Monoclinic Co2Si2O7 from first principles

The starting structure is that of Al2Ge2O7 (C2/c), with Al replaced by Co, and Ge replaced by Si.

Method
VASP relaxed the atoms and the lattice in PBE+U, with PBE PAW potentials (O, Si, Co), a 520 eV cutoff, Gaussian smearing of 0.05 eV, U = 3.32 eV on Co d and 5×5×3 k-points along the computed cell's own vectors. r2SCAN was run once at that geometry, with no U, from the same starting spins. The spins are collinear and spin–orbit coupling is left out, so no moment has an orbital part. An atom's moment is the part within a sphere round it, so the atoms' moments needn't add up to the cell's. In a test, such moments on V to Ni lay typically 0.2 to 0.4 μB from measured ordered moments. In a test, a search of spin orders like the one below ended with antiparallel spins for three in four known antiferromagnets, and with parallel ones for seven in eight ferromagnets.

Computing times, on virtual CPUs of a shared server
Method | k-points | Work | Runs | Total CPU time
PBE+U (VASP) | 5×5×3 | 1 cell of 22 atoms, relaxed | 13 | 8 h
r2SCAN (VASP) | 5×5×3 | 1 cell of 22 atoms, fixed geometry | 1 | 44 min
A total includes any relaxation, mostly from another method's geometry, and further runs for band edges, spin states, other properties or references, whose cells and meshes can differ.

The PBE+U formation energy is against the pure elements, each relaxed by the same method but with no U on Co. It includes the fitted corrections of Wang et al. (2021) that the Materials Project uses: −0.687 eV for each O and −1.638 eV for each Co. In a test on known compounds, such values lay typically 0.05 eV per atom from measured enthalpies, and over 0.18 in one case of ten. It doesn't show whether the crystal is stable against other compounds.

Structure
The crystal is monoclinic (C2/c). Its 22-atom cell in extended XYZ format, in Å:
22
Lattice="3.5553 -4.0214 -0.0905 3.5553 4.0214 -0.0905 -3.6057 0 9.0543" pbc="T T T"
O 2.029 2.195 7.678
O -0.327 2.195 5.722
O 1.476 -2.195 1.195
O 3.832 -2.195 3.151
O 2.168 0.809 5.366
O -0.466 0.809 8.034
O 1.337 -0.809 3.507
O 3.971 -0.809 0.839
O 2.654 2.477 2.173
O 0.851 -2.477 6.7
O 1.12 0.627 0.968
O 4.188 0.627 3.378
O 2.385 -0.627 7.906
O -0.683 -0.627 5.495
Si -0.684 -2.018 6.361
Si 2.387 -2.018 7.04
Si 4.189 2.018 2.512
Si 1.118 2.018 1.834
Co 1.325 0.548 8.734
Co 0.377 0.548 4.666
Co 2.18 -0.548 0.139
Co 3.128 -0.548 4.207

Spin moments in μB, in the same order of atoms:
PBE+U: −0.06 0.06 0.06 −0.06 −0.06 0.06 0.06 −0.06 0.00 0.00 −0.24 0.24 0.24 −0.24 −0.01 0.01 0.01 −0.01 3.09 −3.09 −3.09 3.09
r2SCAN: −0.08 0.08 0.08 −0.08 −0.07 0.07 0.07 −0.07 0.00 0.00 −0.27 0.27 0.27 −0.27 −0.01 0.01 0.01 −0.01 3.04 −3.04 −3.04 3.04

Results
Property | Method and value
Net spin moment of the 22-atom cell | PBE+U gives 0.00 μB, r2SCAN gives 0.00 μB
Formation energy | PBE+U gives −2.293 eV/atom
Volume | PBE+U gives 11.65 Å³ per atom

In PBE+U the state given has antiparallel spins that cancel, and a gap at the computed k-points. Its spins started with sizes of 4 μB on Co. The crystal was first relaxed from a start with parallel spins, and two other patterns of signs were then tried at that geometry. The lower lay 23 meV per atom of Co below the first state, so it was relaxed in its turn and is the one given. The first had parallel spins, with a net moment of 16.00 μB for this cell. An order that wasn't tried may lie lower. The same was done from low starting moments on Co, which ended 49 meV per atom higher, with up to 1.8 μB on Co. The relaxation kept the symmetry of the atoms and their starting spins. Any distortions of under 0.02 Å were then averaged out.